Computed properties of PtCuAlAs (Pmn21)

This crystal was derived from PtNiAlAs (Pmn21; itself made from NiGe by substitution) by replacing Ni by Cu.

Structure relaxed by PBE in the program VASP. Relaxed separately: the machine-learned potential MACE-MPA-0.

Computing times, on virtual CPUs of a shared server
Method | k-points | One run
PBE (VASP) | 10×7×6 | 4.1 min on 1 CPU
MACE-MPA-0 | n/a | under 1 s on 1 CPU
One run is the wall time to compute the 8-atom cell from scratch, at fixed geometry with those k-points, plus any analysis of its bands, orbitals and charges, which differs between methods.

The density of states is a broadened average over interpolated bands, and can be 20% or more from the value at the Fermi level itself.

The crystal is orthorhombic (Pmn21). Its primitive cell in extended XYZ format, in Å:
8
Lattice="-3.6496 0 0 0 -6.0516 0 0 0 5.7739" pbc="T T T"
Al -1.825 -0.382 5.277
Al 0 -5.67 2.39
Cu 0 -1.576 3.925
Cu -1.825 -4.476 1.038
As 0 -2.441 0.411
As -1.825 -3.611 3.298
Pt -1.825 -1.391 1.935
Pt 0 -4.661 4.822

Property | PBE | MACE-MPA-0
Formation energy (eV/atom) | −0.334 | −0.350
Volume per atom (Å³) | 15.94 | 15.75
Bulk modulus (GPa) | n/a | 108
Density of states at E_F (states/eV per atom) | 0.33 | n/a

It has no band gap in PBE. Local-orbital PBE in the program SIESTA has no result, as it relaxes the crystal to another structure.

At 0 K, MACE-MPA-0 finds no imaginary vibration in a supercell of 64 atoms.